Relaxed structures: MgCdZn2Te4

In MgCdZn2Te4, one Te atom in 16 was replaced by As or Sb. All runs used one cell of 32 atoms, in which the atoms and the lattice relaxed.

MgCdZn2Te4 (I-42m), relaxed in N12 (VASP):
{"group": "I-42m", "cell": {"a": 6.251, "c": 12.663}, "sites": [["Cd", "2b", 0, 0, 0.5], ["Mg", "2a", 0, 0, 0], ["Te", "8i", 0.2465, 0.2465, 0.1336], ["Zn", "4d", 0, 0.5, 0.25]]}

MgCdZn2Te4 (I-42m), relaxed in r2SCAN+D4 (our DFT code):
{"group": "I-42m", "cell": {"a": 6.257, "c": 12.697}, "sites": [["Cd", "2b", 0, 0, 0.5], ["Mg", "2a", 0, 0, 0], ["Te", "8i", 0.2468, 0.2468, 0.1339], ["Zn", "4d", 0, 0.5, 0.25]]}

MgCdZn2Te4 (I-42m), relaxed in HSE06 (our DFT code):
{"group": "I-42m", "cell": {"a": 6.303, "c": 12.766}, "sites": [["Cd", "2b", 0, 0, 0.5], ["Mg", "2a", 0, 0, 0], ["Te", "8i", 0.2469, 0.2469, 0.1332], ["Zn", "4d", 0, 0.5, 0.25]]}

As substituting for Te in MgCdZn2Te4 (I-42m), 1 in 16, relaxed in r2SCAN (our DFT code):
32
Lattice="-6.236 -6.236 0 -6.2058 6.2058 0.0031 -0.012 -6.224 -12.8035" pbc="T T T"
Te -4.699 -7.773 -11.082
Te -7.768 -4.704 -11.063
Te -1.545 -4.691 -11.101
Te -4.683 -1.553 -11.088
Zn -6.236 -9.357 -9.594
Zn -9.353 -6.255 -9.578
Zn -3.115 -6.236 -9.594
Zn -6.217 -3.119 -9.578
Te -7.813 -7.834 -8.094
Te -10.902 -4.697 -8.08
Te -4.638 -4.659 -8.094
Te -7.775 -1.571 -8.08
Cd -6.208 -6.264 -6.384
Mg -9.355 -3.117 -6.395
Mg -3.006 -3.23 -6.337
Cd -6.369 0.133 -6.276
Te -7.803 -4.669 -4.688
Te -4.65 -1.586 -4.717
Te -10.864 -1.608 -4.64
As -7.812 1.575 -4.644
Zn -9.207 0.1 -3.326
Zn -6.336 2.971 -3.326
Zn -6.214 -3.118 -3.207
Zn -3.118 -0.023 -3.207
Te -4.673 -4.707 -1.736
Te -1.529 -1.563 -1.736
Te -7.764 -1.535 -1.738
Te -4.701 1.528 -1.738
Mg -6.232 -6.24 -0.027
Cd -9.342 -3.13 -0.036
Cd -3.119 -3.117 -0.013
Mg -6.223 -0.013 -0.003

As substituting for Te in MgCdZn2Te4 (I-42m), 1 in 16, relaxed in PBEsol (our DFT code):
32
Lattice="-6.1827 -6.1827 0 -6.1521 6.1521 0.0024 -0.0129 -6.1698 -12.7266" pbc="T T T"
Te -4.653 -7.712 -11.012
Te -7.709 -4.656 -10.995
Te -1.54 -4.643 -11.026
Te -4.637 -1.545 -11.018
Zn -6.185 -9.273 -9.536
Zn -9.273 -6.2 -9.523
Zn -3.092 -6.181 -9.536
Zn -6.166 -3.092 -9.523
Te -7.743 -7.759 -8.049
Te -10.816 -4.664 -8.037
Te -4.607 -4.622 -8.049
Te -7.701 -1.549 -8.037
Mg -9.278 -3.087 -6.357
Cd -6.156 -6.209 -6.348
Mg -2.974 -3.209 -6.294
Cd -6.31 0.127 -6.245
Te -7.731 -4.634 -4.657
Te -4.617 -1.565 -4.692
Te -10.78 -1.585 -4.603
As -7.73 1.548 -4.608
Zn -9.134 0.091 -3.301
Zn -6.273 2.951 -3.301
Zn -6.158 -3.09 -3.191
Zn -3.092 -0.024 -3.191
Te -4.626 -4.661 -1.732
Te -1.522 -1.557 -1.732
Te -7.706 -1.531 -1.733
Te -4.651 1.523 -1.733
Mg -6.181 -6.184 -0.027
Cd -9.261 -3.105 -0.033
Cd -3.093 -3.09 -0.013
Mg -6.169 -0.013 -0.007

As substituting for Te in MgCdZn2Te4 (I-42m), 1 in 16, relaxed in N12 (VASP):
32
Lattice="-6.2022 -6.2022 0 -6.1724 6.1724 0.0014 -0.0135 -6.1887 -12.7294" pbc="T T T"
Te -4.678 -7.726 -11.023
Te -7.725 -4.679 -11.007
Te -1.537 -4.665 -11.037
Te -4.663 -1.539 -11.029
Zn -6.205 -9.301 -9.539
Zn -9.304 -6.219 -9.527
Zn -3.103 -6.2 -9.539
Zn -6.186 -3.101 -9.527
Te -7.776 -7.79 -8.045
Te -10.842 -4.667 -8.034
Te -4.614 -4.628 -8.045
Te -7.738 -1.563 -8.034
Mg -9.301 -3.104 -6.363
Cd -6.177 -6.227 -6.348
Mg -2.981 -3.221 -6.304
Cd -6.332 0.13 -6.247
Te -7.764 -4.64 -4.664
Te -4.62 -1.582 -4.693
Te -10.802 -1.602 -4.624
As -7.77 1.567 -4.618
Zn -9.165 0.094 -3.303
Zn -6.296 2.962 -3.303
Zn -6.18 -3.101 -3.188
Zn -3.102 -0.022 -3.188
Te -4.652 -4.684 -1.721
Te -7.721 -1.525 -1.724
Te -1.518 -1.55 -1.721
Te -4.677 1.519 -1.724
Mg -6.201 -6.204 -0.023
Cd -9.292 -3.112 -0.032
Cd -3.103 -3.099 -0.012
Mg -6.188 -0.014 -0.006

As substituting for Te in MgCdZn2Te4 (I-42m), 1 in 16, relaxed in r2SCAN+D4 (our DFT code):
32
Lattice="-6.2073 -6.2073 0 -6.1763 6.1763 0.0032 -0.0123 -6.195 -12.7611" pbc="T T T"
Te -1.537 -4.67 -11.065
Te -4.662 -1.546 -11.052
Te -4.678 -7.737 -11.045
Te -7.731 -4.683 -11.026
Zn -6.208 -9.314 -9.563
Zn -3.101 -6.207 -9.563
Zn -9.31 -6.227 -9.546
Zn -6.188 -3.105 -9.546
Te -7.778 -7.799 -8.067
Te -10.85 -4.676 -8.052
Te -4.616 -4.637 -8.067
Te -7.738 -1.564 -8.052
Cd -6.179 -6.235 -6.364
Mg -9.312 -3.103 -6.374
Mg -2.991 -3.216 -6.317
Cd -6.339 0.131 -6.254
Te -7.768 -4.646 -4.673
Te -4.627 -1.581 -4.705
Te -10.813 -1.602 -4.622
As -7.776 1.569 -4.627
Zn -9.166 0.097 -3.314
Zn -6.305 2.959 -3.314
Zn -6.184 -3.104 -3.197
Zn -3.104 -0.023 -3.197
Te -4.653 -4.686 -1.731
Te -1.521 -1.555 -1.731
Te -7.727 -1.527 -1.732
Te -4.68 1.519 -1.732
Mg -6.203 -6.212 -0.027
Cd -9.299 -3.116 -0.037
Cd -3.104 -3.103 -0.013
Mg -6.194 -0.013 -0.003

As substituting for Te in MgCdZn2Te4 (I-42m), 1 in 16, relaxed in HSE06 (our DFT code):
32
Lattice="-6.2798 -6.2798 0 -6.2112 6.2112 0.0039 -0.0304 -6.2495 -12.8179" pbc="T T T"
Te -4.743 -7.817 -11.104
Te -7.812 -4.748 -11.079
Te -1.564 -4.716 -11.122
Te -4.708 -1.572 -11.105
Zn -6.291 -9.41 -9.618
Zn -9.411 -6.309 -9.596
Zn -3.15 -6.269 -9.618
Zn -6.251 -3.149 -9.596
Te -7.863 -7.886 -8.094
Te -10.957 -4.741 -8.08
Te -4.674 -4.696 -8.094
Te -7.818 -1.603 -8.08
Cd -6.254 -6.305 -6.395
Mg -3.02 -3.259 -6.378
Mg -9.403 -3.157 -6.404
Cd -6.384 0.104 -6.317
Te -7.85 -4.709 -4.698
Te -10.913 -1.647 -4.651
Te -4.664 -1.615 -4.715
As -7.828 1.549 -4.626
Zn -9.261 0.057 -3.322
Zn -6.337 2.981 -3.322
Zn -6.256 -3.157 -3.205
Zn -3.123 -0.024 -3.205
Te -4.706 -4.738 -1.721
Te -7.798 -1.566 -1.723
Te -1.542 -1.574 -1.721
Te -4.714 1.518 -1.723
Mg -6.276 -6.284 -0.03
Cd -9.391 -3.169 -0.036
Cd -3.14 -3.14 -0.011
Mg -6.25 -0.03 -0.005

Sb substituting for Te in MgCdZn2Te4 (I-42m), 1 in 16, relaxed in r2SCAN (our DFT code):
32
Lattice="-6.2613 -6.2613 0 -6.2178 6.2178 0.0009 -0.0209 -6.2404 -12.9057" pbc="T T T"
Mg -0.029 -6.233 -12.881
Cd -3.112 -3.149 -12.89
Te -4.722 -7.801 -11.176
Te -7.799 -4.724 -11.209
Te -4.698 -1.564 -11.175
Te -1.552 -4.71 -11.139
Zn -6.252 -9.382 -9.67
Zn -9.371 -6.263 -9.704
Zn -3.141 -6.27 -9.67
Zn -6.259 -3.152 -9.704
Te -7.828 -7.822 -8.196
Te -10.9 -4.708 -8.177
Te -4.701 -4.695 -8.196
Te -7.814 -1.623 -8.177
Mg -3.116 -3.145 -6.537
Cd -6.247 -6.276 -6.429
Mg -9.378 -3.144 -6.444
Cd -6.311 0.05 -6.45
Te -7.835 -4.687 -4.723
Te -10.902 -1.621 -4.69
Te -4.661 -1.6 -4.734
Sb -7.838 1.576 -4.685
Zn -6.249 -3.147 -3.227
Zn -9.323 0.003 -3.233
Zn -3.114 -0.012 -3.227
Zn -6.264 3.062 -3.233
Te -4.732 -4.724 -1.714
Te -7.787 -1.584 -1.717
Te -1.538 -1.529 -1.714
Te -4.678 1.526 -1.717
Cd -3.141 -3.12 -0.026
Mg -6.23 -0.032 -0.013

Sb substituting for Te in MgCdZn2Te4 (I-42m), 1 in 16, relaxed in PBEsol (our DFT code):
32
Lattice="-6.2107 -6.2107 0 -6.1629 6.1629 0.0018 -0.0221 -6.1886 -12.8228" pbc="T T T"
Mg -0.033 -6.178 -12.797
Cd -3.083 -3.128 -12.805
Te -4.678 -7.744 -11.1
Te -7.74 -4.681 -11.135
Te -1.547 -4.664 -11.055
Te -4.65 -1.561 -11.099
Zn -6.201 -9.304 -9.605
Zn -9.292 -6.215 -9.644
Zn -3.118 -6.221 -9.605
Zn -6.207 -3.13 -9.644
Te -7.757 -7.75 -8.146
Te -10.814 -4.683 -8.128
Te -4.671 -4.665 -8.146
Te -7.739 -1.607 -8.128
Mg -3.084 -3.127 -6.49
Cd -6.198 -6.224 -6.387
Mg -9.302 -3.119 -6.402
Cd -6.256 0.045 -6.41
Te -7.765 -4.656 -4.688
Te -10.818 -1.603 -4.652
Te -4.63 -1.58 -4.703
Sb -7.76 1.549 -4.645
Zn -6.196 -3.12 -3.211
Zn -9.25 -0.005 -3.209
Zn -3.091 -0.014 -3.211
Zn -6.206 3.039 -3.209
Te -4.688 -4.678 -1.708
Te -7.732 -1.582 -1.712
Te -1.532 -1.522 -1.708
Te -4.629 1.521 -1.712
Cd -3.117 -3.094 -0.028
Mg -6.176 -0.034 -0.018

Sb substituting for Te in MgCdZn2Te4 (I-42m), 1 in 16, relaxed in N12 (VASP):
32
Lattice="-6.2308 -6.2308 0 -6.1851 6.1851 0.0001 -0.0228 -6.208 -12.8259" pbc="T T T"
Mg -0.028 -6.203 -12.808
Cd -3.098 -3.133 -12.811
Te -4.703 -7.758 -11.112
Te -7.76 -4.702 -11.138
Te -1.542 -4.689 -11.076
Te -4.678 -1.553 -11.11
Zn -6.226 -9.332 -9.613
Zn -9.331 -6.23 -9.643
Zn -3.129 -6.236 -9.613
Zn -6.231 -3.13 -9.643
Te -7.793 -7.781 -8.145
Te -10.849 -4.682 -8.124
Te -4.68 -4.669 -8.145
Te -7.78 -1.613 -8.124
Mg -3.091 -3.14 -6.508
Cd -6.218 -6.243 -6.39
Mg -9.328 -3.134 -6.408
Cd -6.276 0.046 -6.409
Te -7.799 -4.663 -4.696
Te -10.843 -1.619 -4.671
Te -4.628 -1.603 -4.71
Sb -7.801 1.57 -4.652
Zn -6.217 -3.131 -3.208
Zn -9.283 -0.006 -3.208
Zn -3.1 -0.014 -3.208
Zn -6.225 3.052 -3.208
Te -4.71 -4.701 -1.699
Te -7.745 -1.574 -1.702
Te -1.53 -1.521 -1.699
Te -4.657 1.514 -1.702
Cd -3.124 -3.107 -0.021
Mg -6.201 -0.03 -0.01

Sb substituting for Te in MgCdZn2Te4 (I-42m), 1 in 16, relaxed in r2SCAN+D4 (our DFT code):
32
Lattice="-6.2332 -6.2332 0 -6.1885 6.1885 0.0011 -0.0213 -6.2119 -12.8626" pbc="T T T"
Mg -0.029 -6.204 -12.837
Cd -3.097 -3.136 -12.848
Te -7.763 -4.703 -11.172
Te -4.701 -7.765 -11.139
Te -1.544 -4.689 -11.1
Te -4.676 -1.557 -11.137
Zn -9.328 -6.235 -9.672
Zn -6.231 -3.139 -9.672
Zn -6.223 -9.34 -9.637
Zn -3.127 -6.243 -9.637
Te -7.792 -7.786 -8.169
Te -4.68 -4.674 -8.169
Te -10.849 -4.689 -8.148
Te -7.777 -1.617 -8.148
Mg -3.102 -3.131 -6.516
Cd -6.218 -6.248 -6.407
Mg -9.336 -3.13 -6.423
Cd -6.282 0.049 -6.426
Te -7.801 -4.666 -4.708
Te -10.85 -1.616 -4.673
Te -4.638 -1.595 -4.72
Sb -7.804 1.571 -4.669
Zn -6.221 -3.133 -3.218
Zn -9.281 0.002 -3.221
Zn -3.1 -0.013 -3.218
Zn -6.235 3.048 -3.221
Te -4.713 -4.704 -1.708
Te -7.751 -1.576 -1.711
Te -1.529 -1.52 -1.708
Te -4.657 1.517 -1.711
Cd -3.127 -3.106 -0.027
Mg -6.201 -0.032 -0.013

Sb substituting for Te in MgCdZn2Te4 (I-42m), 1 in 16, relaxed in HSE06 (our DFT code):
32
Lattice="-6.2773 -6.2773 0 -6.2404 6.2404 -0.0005 -0.019 -6.2583 -12.9368" pbc="T T T"
Mg -0.026 -6.251 -12.911
Cd -3.123 -3.154 -12.918
Te -4.735 -7.82 -11.214
Te -7.821 -4.734 -11.245
Te -1.555 -4.722 -11.177
Te -4.714 -1.563 -11.212
Zn -6.269 -9.404 -9.698
Zn -9.398 -6.276 -9.729
Zn -3.15 -6.286 -9.698
Zn -6.279 -3.156 -9.729
Te -7.85 -7.841 -8.211
Te -10.932 -4.711 -8.194
Te -4.714 -4.705 -8.211
Te -7.844 -1.622 -8.194
Mg -3.122 -3.155 -6.559
Cd -6.267 -6.287 -6.45
Mg -9.406 -3.149 -6.461
Cd -6.325 0.048 -6.482
Te -4.672 -1.605 -4.755
Te -7.858 -4.696 -4.746
Te -10.938 -1.617 -4.716
Sb -7.859 1.582 -4.695
Zn -6.269 -3.156 -3.235
Zn -9.362 -0.003 -3.224
Zn -3.121 -0.008 -3.235
Zn -6.274 3.085 -3.224
Te -4.745 -4.734 -1.708
Te -7.808 -1.586 -1.713
Te -1.544 -1.532 -1.708
Te -4.691 1.53 -1.713
Cd -3.148 -3.129 -0.021
Mg -6.25 -0.028 -0.011
